Relaxed structures: Pt2S2SeTe

In Pt2S2SeTe, one Te atom in 8 was replaced by Sb or Bi. All runs used one cell of 48 atoms, in which the atoms and the lattice relaxed.

Pt2S2SeTe (Pm), relaxed in PBE+D3(BJ):
{"group": "Pm", "cell": {"a": 4.753, "b": 3.755, "c": 6.509, "beta": 90.12}, "sites": [["Pt", "1a", 0.9876, 0, 0.3371], ["Pt", "1b", 0.9845, 0.5, 0.8292], ["S", "1a", 0.7269, 0, 0.6669], ["S", "1b", 0.7532, 0.5, 0.1666], ["Se", "1b", 0.254, 0.5, 0.5019], ["Te", "1a", 0.2937, 0, 0.9984]]}

Sb substituting for Te in Pt2S2SeTe (Pm), 1 in 8, relaxed in PBE+D3(BJ):
48
Lattice="-0.0034 7.5042 6.5108 -0.0034 -7.5042 6.5108 9.5018 0 -6.5176" pbc="T T T"
S 8.233 0 -4.382
Pt 9.438 -3.763 -2.199
Pt 4.683 0 -2.199
Pt 9.436 0 -2.205
Pt 9.438 3.763 -2.199
S 8.327 -1.88 -1.101
S 8.327 1.88 -1.101
Te 6.147 -3.752 0.012
Sb 1.452 0 0.027
Te 6.154 0 0.011
Te 6.147 3.752 0.012
Pt 9.437 -5.634 1.109
Pt 4.68 -1.876 1.107
Pt 9.414 -1.874 1.103
Pt 4.68 1.876 1.107
Pt 9.414 1.874 1.103
Pt 9.437 5.634 1.109
S 3.447 0 2.138
S 8.159 0 2.109
S 3.454 -3.747 2.162
S 8.162 -3.7 2.188
S 3.454 3.747 2.162
S 8.162 3.7 2.188
Se 5.947 -5.628 3.243
Se 1.197 -1.883 3.245
Se 5.957 -1.873 3.241
Se 1.197 1.883 3.245
Se 5.957 1.873 3.241
Se 5.947 5.628 3.243
Pt 4.685 -3.753 4.315
Pt 4.685 0 4.311
Pt 9.455 0 4.317
Pt 4.685 3.753 4.315
S 3.566 -5.649 5.432
S 3.578 -1.88 5.417
S 8.364 -1.845 5.435
S 8.364 1.845 5.435
S 3.578 1.88 5.417
S 3.566 5.649 5.432
Te 1.385 -3.757 6.533
Te 1.388 0 6.524
Te 6.142 0 6.522
Te 1.385 3.757 6.533
Pt 4.672 -1.877 7.617
Pt 4.672 1.877 7.617
S 3.436 0 8.654
Se 1.196 -1.868 9.752
Se 1.196 1.868 9.752

Bi substituting for Te in Pt2S2SeTe (Pm), 1 in 8, relaxed in PBE+D3(BJ):
48
Lattice="-0.0011 7.5097 6.5164 -0.0011 -7.5097 6.5164 9.547 0 -6.5198" pbc="T T T"
S 8.272 0 -4.385
Pt 9.469 -3.772 -2.195
Pt 4.725 0 -2.206
Pt 9.474 0 -2.205
Pt 9.469 3.772 -2.195
S 8.364 -1.883 -1.103
S 8.364 1.883 -1.103
Te 6.182 -3.759 0.015
Bi 1.524 0 0.022
Te 6.197 0 0.015
Te 6.182 3.759 0.015
Pt 9.453 -5.62 1.127
Pt 4.725 -1.88 1.113
Pt 9.45 -1.872 1.101
Pt 4.725 1.88 1.113
Pt 9.45 1.872 1.101
Pt 9.453 5.62 1.127
S 8.177 0 2.082
S 3.485 -3.744 2.164
S 8.18 -3.675 2.205
S 3.51 0 2.17
S 3.485 3.744 2.164
S 8.18 3.675 2.205
Se 5.982 -5.63 3.24
Se 1.18 -1.893 3.248
Se 6 -1.878 3.25
Se 1.18 1.893 3.248
Se 6 1.878 3.25
Se 5.982 5.63 3.24
Pt 4.724 -3.751 4.317
Pt 4.727 0 4.327
Pt 9.464 0 4.305
Pt 4.724 3.751 4.317
S 3.626 -5.642 5.431
S 3.611 -1.881 5.426
S 3.611 1.881 5.426
S 3.626 5.642 5.431
S 8.401 -1.839 5.451
S 8.401 1.839 5.451
Te 1.375 -3.759 6.543
Te 1.389 0 6.524
Te 6.174 0 6.536
Te 1.375 3.759 6.543
Pt 4.702 -1.88 7.624
Pt 4.702 1.88 7.624
S 3.461 0 8.655
Se 1.177 -1.862 9.756
Se 1.177 1.862 9.756
